Ti5MnIr6 (P2/m)

The starting structure is a calculated one from the Alexandria database (agm006131724).

The DFT code relaxed the cell in PBEsol, with the DFT code's soft PAW datasets, plane waves to 420 eV, Gaussian smearing of 0.1 eV. That geometry also served for the hybrid HSE06. A copy was also relaxed with the machine-learned potential MACE-MPA-0.

Computing times, on virtual CPUs of a shared AMD EPYC server
Method | k-points | One run
PBEsol | 7×6×5 | 77 s on 2 CPUs
r2SCAN | 7×6×5 | 83 s on 2 CPUs
HSE06 | 7×6×5 | 99 s on 16 CPUs
HISS | 7×6×5 | 95 s on 16 CPUs
MACE-MPA-0 | n/a | under 1 s on 1 CPU
PBEsol+DMFT (w2dynamics) | 8×6×6 | not given
One run is the wall time to compute the 12-atom cell from scratch, at fixed geometry with those k-points, plus any analysis of its bands, orbitals and charges, which differs between methods. DMFT's k-points and times are for primitive cells, which can have fewer atoms, and one run covers its bands and all the iterations of its loop.

The formation energy's elemental references include antiferromagnetic fcc Mn. HSE06 tends to make a metal's bands too wide and its moments too large, so a GGA is often nearer to measurement. The density of states is a broadened average over interpolated bands, and can be 20% or more from the value at the Fermi level itself. Bulk Ti5MnIr6 was computed with parallel spins. At its relaxed geometry under PBEsol, the lower of two antiparallel starts ends about 30 meV per magnetic atom lower, so the moment, gap and stability given are not the ground state's.

Monoclinic, P2/m (No. 10), with a = 4.494 Å, b = 5.805 Å, c = 6.708 Å, β = 99.8°
Ti 1a (0, 0, 0), 2m (0.309, 0, 0.671), 2n (0.301, 1/2, 0.679)
Mn 1b (0, 1/2, 0)
Ir 2j (1/2, 0.251, 0), 4o (0.199, 0.252, 0.343)

At 0 K, PBEsol finds no imaginary vibration at the zone centre, though r2SCAN in a DFT program finds a vibration that is very soft or unstable.

Formation energy (eV/atom): PBEsol gives −0.756, MACE-MPA-0 gives −0.780
Spin moment per atom (μB): PBEsol gives 0.28, HSE06 gives 0.35
Volume per atom (Å³): PBEsol gives 14.37, MACE-MPA-0 gives 14.79
Bulk modulus (GPa): PBEsol gives 238, MACE-MPA-0 gives 222
Density of states within 0.4 eV of E_F (states/eV per atom): PBEsol gives 0.78, HSE06 gives 0.38
Shear modulus (GPa): PBEsol gives 97, MACE-MPA-0 gives 82

It has no band gap in PBEsol, and the states at the Fermi level are mainly Ti d and Ir d. It has none in HSE06 or HISS either. Dynamical mean-field theory (PBEsol+DMFT in w2dynamics; U = 6 eV and J = 0.76 eV on Mn d; U = 3.7 eV and J = 0.57 eV on Ti d) describes the paramagnet at 600 K. Such results depend on U and J. The paramagnet is a metal whose carriers scatter off the localised d electrons of Mn, so no mass enhancement is given. It has unscreened d moments of up to 3.4 μB.